Relaxed structures: HfTiPd2Ge4

In HfTiPd2Ge4, a fraction x of the Ti atoms was replaced by Zr. Every composition used one cell of 16 atoms with 2 of these sites, and the atoms and the lattice relaxed.

HfTiPd2Ge4 (P4mm), relaxed in r2SCAN+SOC:
{"group": "P4mm", "cell": {"a": 3.837, "c": 8.897}, "sites": [["Ge", "1a", 0, 0, 0.5456], ["Ge", "1b", 0.5, 0.5, 0.9321], ["Ge", "2c", 0, 0.5, 0.2522], ["Hf", "1a", 0, 0, 0.0102], ["Pd", "2c", 0, 0.5, 0.7375], ["Ti", "1b", 0.5, 0.5, 0.4769]]}

Hf2ZrTiPd4Ge8 (I4mm), relaxed in PBEsol:
{"group": "I4mm", "cell": {"a": 5.437, "c": 17.75}, "sites": [["Ge", "2a", 0, 0, 0.4666], ["Ge", "2a", 0, 0, 0.9693], ["Ge", "4b", 0, 0.5, 0.2739], ["Ge", "8c", 0.2463, 0.2463, 0.6231], ["Hf", "4b", 0, 0.5, 0.0031], ["Pd", "8c", 0.2489, 0.2489, 0.8708], ["Ti", "2a", 0, 0, 0.7383], ["Zr", "2a", 0, 0, 0.2404]]}

Hf2ZrTiPd4Ge8 (I4mm), relaxed in r2SCAN+SOC:
{"group": "I4mm", "cell": {"a": 5.461, "c": 18.014}, "sites": [["Ge", "2a", 0, 0, 0.4646], ["Ge", "2a", 0, 0, 0.9674], ["Ge", "4b", 0, 0.5, 0.2762], ["Ge", "8c", 0.246, 0.246, 0.6229], ["Hf", "4b", 0, 0.5, 0.0042], ["Pd", "8c", 0.249, 0.249, 0.871], ["Ti", "2a", 0, 0, 0.7366], ["Zr", "2a", 0, 0, 0.2392]]}

Hf2ZrTiPd4Ge8 (I4mm), relaxed in HSE06:
{"group": "I4mm", "cell": {"a": 5.463, "c": 17.902}, "sites": [["Ge", "2a", 0, 0, 0.4648], ["Ge", "2a", 0, 0, 0.9678], ["Ge", "4b", 0, 0.5, 0.2751], ["Ge", "8c", 0.2462, 0.2462, 0.6236], ["Hf", "4b", 0, 0.5, 0.0036], ["Pd", "8c", 0.2489, 0.2489, 0.8705], ["Ti", "2a", 0, 0, 0.7376], ["Zr", "2a", 0, 0, 0.2401]]}

HfZrPd2Ge4 (P4mm), relaxed in r2SCAN:
{"group": "P4mm", "cell": {"a": 3.882, "c": 9.111}, "sites": [["Ge", "1a", 0, 0, 0.9314], ["Ge", "1b", 0.5, 0.5, 0.5584], ["Ge", "2c", 0, 0.5, 0.2401], ["Hf", "1b", 0.5, 0.5, 0.0068], ["Pd", "2c", 0, 0.5, 0.7455], ["Zr", "1a", 0, 0, 0.4763]]}

HfZrPd2Ge4 (P4mm), relaxed in PBEsol:
{"group": "P4mm", "cell": {"a": 3.862, "c": 8.974}, "sites": [["Ge", "1a", 0, 0, 0.5534], ["Ge", "1b", 0.5, 0.5, 0.9358], ["Ge", "2c", 0, 0.5, 0.2407], ["Hf", "1a", 0, 0, 0.0045], ["Pd", "2c", 0, 0.5, 0.745], ["Zr", "1b", 0.5, 0.5, 0.4789]]}

HfZrPd2Ge4 (P4mm), relaxed in r2SCAN+SOC:
{"group": "P4mm", "cell": {"a": 3.881, "c": 9.11}, "sites": [["Ge", "1a", 0, 0, 0.5585], ["Ge", "1b", 0.5, 0.5, 0.9316], ["Ge", "2c", 0, 0.5, 0.24], ["Hf", "1a", 0, 0, 0.0068], ["Pd", "2c", 0, 0.5, 0.7456], ["Zr", "1b", 0.5, 0.5, 0.4762]]}

HfZrPd2Ge4 (P4mm), relaxed in HSE06:
{"group": "P4mm", "cell": {"a": 3.886, "c": 9.049}, "sites": [["Ge", "1a", 0, 0, 0.557], ["Ge", "1b", 0.5, 0.5, 0.9316], ["Ge", "2c", 0, 0.5, 0.2412], ["Hf", "1a", 0, 0, 0.0056], ["Pd", "2c", 0, 0.5, 0.7449], ["Zr", "1b", 0.5, 0.5, 0.478]]}
